Relaxed structures: SrSi6N8

In SrSi6N8, every Si atom was replaced by Ge or Sn. Each began in the structure of SrSi6N8, and the atoms and the lattice relaxed within its symmetry.

SrGe6N8 (Imm2), relaxed in PBEsol (VASP):
{"group": "Imm2", "cell": {"a": 8.268, "b": 9.697, "c": 5.078}, "sites": [["Ge", "4d", 0, 0.1243, 0.3656], ["Ge", "8e", 0.206, 0.1591, 0.8522], ["N", "4c", 0.1977, 0.5, 0.2589], ["N", "4d", 0, 0.1927, 0.707], ["N", "8e", 0.1885, 0.1888, 0.2127], ["Sr", "2b", 0, 0.5, 0.8523]]}

SrSn6N8 (Imm2), unstable to distortion according to a learned potential, relaxed in PBEsol (VASP):
{"group": "Imm2", "cell": {"a": 9.098, "b": 10.793, "c": 5.618}, "sites": [["N", "4c", 0.2001, 0.5, 0.7643], ["N", "4d", 0, 0.1978, 0.2952], ["N", "8e", 0.1893, 0.1898, 0.7913], ["Sn", "4d", 0, 0.127, 0.6361], ["Sn", "8e", 0.2059, 0.1589, 0.1509], ["Sr", "2b", 0, 0.5, 0.065]]}

SrGe6N8 (Imm2), held on the lattice of SrSi6N8, relaxed in r2SCAN (VASP):
{"group": "Imm2", "cell": {"a": 7.879, "b": 9.283, "c": 4.812}, "sites": [["Ge", "4d", 0, 0.1212, 0.6318], ["Ge", "8e", 0.2126, 0.1564, 0.1483], ["N", "4c", 0.1771, 0.5, 0.7492], ["N", "4d", 0, 0.1925, 0.2825], ["N", "8e", 0.1989, 0.1773, 0.7758], ["Sr", "2b", 0, 0.5, 0.2015]]}

SrGe6N8 (Imm2), held on the lattice of SrSi6N8, relaxed in PBEsol (VASP):
{"group": "Imm2", "cell": {"a": 7.888, "b": 9.301, "c": 4.813}, "sites": [["Ge", "4d", 0, 0.1213, 0.6317], ["Ge", "8e", 0.213, 0.1561, 0.1486], ["N", "4c", 0.1759, 0.5, 0.7511], ["N", "4d", 0, 0.194, 0.2824], ["N", "8e", 0.2001, 0.1764, 0.7747], ["Sr", "2b", 0, 0.5, 0.2011]]}
